Relaxed structures: CuSe

Biaxial strain was applied to CuSe in the (0001) plane. Positive strain is tensile. The atoms and the rest of the lattice relaxed, so that the only stress is the imposed one.

CuSe (P63/mmc), unstable to distortion according to a learned potential, relaxed in LDA (GPAW):
{"group": "P6_3/mmc", "cell": {"a": 3.917, "c": 17.011}, "sites": [["Cu", "2d", "1/3", "2/3", 0.75], ["Cu", "4f", "1/3", "2/3", 0.1083], ["Se", "2c", "1/3", "2/3", 0.25], ["Se", "4e", 0, 0, 0.0703]]}

CuSe (P63/mmc), -2.4% biaxial strain in the (0001) plane, relaxed in LDA (GPAW):
{"group": "P6_3/mmc", "cell": {"a": 3.823, "c": 17.209}, "sites": [["Cu", "2d", "1/3", "2/3", 0.75], ["Cu", "4f", "1/3", "2/3", 0.1104], ["Se", "2c", "1/3", "2/3", 0.25], ["Se", "4e", 0, 0, 0.0693]]}

CuSe (P63/mmc), -1.2% biaxial strain in the (0001) plane, relaxed in LDA (GPAW):
{"group": "P6_3/mmc", "cell": {"a": 3.87, "c": 17.106}, "sites": [["Cu", "2d", "1/3", "2/3", 0.75], ["Cu", "4f", "1/3", "2/3", 0.1092], ["Se", "2c", "1/3", "2/3", 0.25], ["Se", "4e", 0, 0, 0.0698]]}

CuSe (P63/mmc), +1.2% biaxial strain in the (0001) plane, relaxed in LDA (GPAW):
{"group": "P6_3/mmc", "cell": {"a": 3.964, "c": 16.924}, "sites": [["Cu", "2d", "1/3", "2/3", 0.75], ["Cu", "4f", "1/3", "2/3", 0.1075], ["Se", "2c", "1/3", "2/3", 0.25], ["Se", "4e", 0, 0, 0.0708]]}

CuSe (P63/mmc), +2.4% biaxial strain in the (0001) plane, relaxed in LDA (GPAW):
{"group": "P6_3/mmc", "cell": {"a": 4.011, "c": 16.842}, "sites": [["Cu", "2d", "1/3", "2/3", 0.75], ["Cu", "4f", "1/3", "2/3", 0.1068], ["Se", "2c", "1/3", "2/3", 0.25], ["Se", "4e", 0, 0, 0.0712]]}

CuSe (P63/mmc), +2.4% biaxial strain in the (0001) plane, other dimensions held, relaxed in LDA (GPAW):
{"group": "P6_3/mmc", "cell": {"a": 4.011, "c": 17.011}, "sites": [["Cu", "2d", "1/3", "2/3", 0.75], ["Cu", "4f", "1/3", "2/3", 0.1073], ["Se", "2c", "1/3", "2/3", 0.25], ["Se", "4e", 0, 0, 0.0707]]}
